Computed properties of BaGa2Al2 (C2/m)

This crystal was derived from SrGa2Al2 (C2/m; itself made from SrAl4 by substitution) by replacing Sr by Ba.

Method
GPAW relaxed the cell in PBEsol, with GPAW's PBE PAW data sets, plane waves to 500 eV, Gaussian smearing of 0.1 eV. A copy was also relaxed with the machine-learned potential SevenNet-l3i5.

Computing times, on virtual CPUs of a shared server
Method | k-points | One run
PBEsol (GPAW) | 8×8×4 | 3.5 min on 4 CPUs
r2SCAN+rVV10 (VASP) | 8×8×4 | not given
SevenNet-l3i5 | n/a | under 1 s on 1 CPU
One run is the wall time to compute the 10-atom cell from scratch, at fixed geometry with those k-points, plus any analysis of its bands, orbitals and charges, which differs between methods.

The density of states is a broadened average over interpolated bands, and can be 20% or more from the value at the Fermi level itself.

Structure
{"space_group": "C2/m (No. 12)", "abc_angstrom": [11.935, 4.526, 9.045], "angles": [90, 112.53, 90], "sites": [["Al", "4i", 0.2506, 0, 0.1211], ["Al", "4i", 0.6188, 0, 0.0622], ["Ga", "4i", 0.2498, 0, 0.6248], ["Ga", "4i", 0.3801, 0, 0.4379], ["Ba", "4i", 0.0018, 0, 0.2556]]}

Properties
Formation energy (eV/atom): PBEsol gives −0.356, SevenNet-l3i5 gives −0.379
Volume per atom (Å³): PBEsol gives 22.56, SevenNet-l3i5 gives 23.43
Bulk modulus (GPa): SevenNet-l3i5 gives 48
Density of states at E_F (states/eV per atom): PBEsol gives 0.28

It has no band gap in PBEsol. With 11×11×6 k-points in place of 8×8×4, PBEsol gives a density of states at E_F of 0.25 states/eV per atom.

Stability
At 0 K, SevenNet-l3i5 finds no imaginary vibration in a supercell of 40 atoms.